Relaxed structures: Si5C4Ge

In Si5C4Ge, every Si atom was replaced by Sn or Pb. Each began in the structure of Si5C4Ge, and the atoms and the lattice relaxed within its symmetry.

Si5C4Ge (Imm2), relaxed in TPSS (VASP):
{"group": "Imm2", "cell": {"a": 3.089, "b": 16.767, "c": 4.597}, "sites": [["C", "4d", 0, 0.2074, 0.0088], ["C", "4d", 0, 0.3867, 0.0065], ["Ge", "2a", 0, 0, 0.02], ["Si", "2b", 0, 0.5, 0.1235], ["Si", "4d", 0, 0.1211, 0.2716], ["Si", "4d", 0, 0.2979, 0.2664]]}

Pb5C4Ge (Imm2), relaxed in TPSS (VASP):
{"group": "Imm2", "cell": {"a": 3.869, "b": 19.922, "c": 5.648}, "sites": [["C", "4d", 0, 0.2076, 0.9951], ["C", "4d", 0, 0.3921, 0.9998], ["Ge", "2a", 0, 0, 0.9911], ["Pb", "2b", 0, 0.5, 0.827], ["Pb", "4d", 0, 0.116, 0.7365], ["Pb", "4d", 0, 0.3002, 0.7345]]}
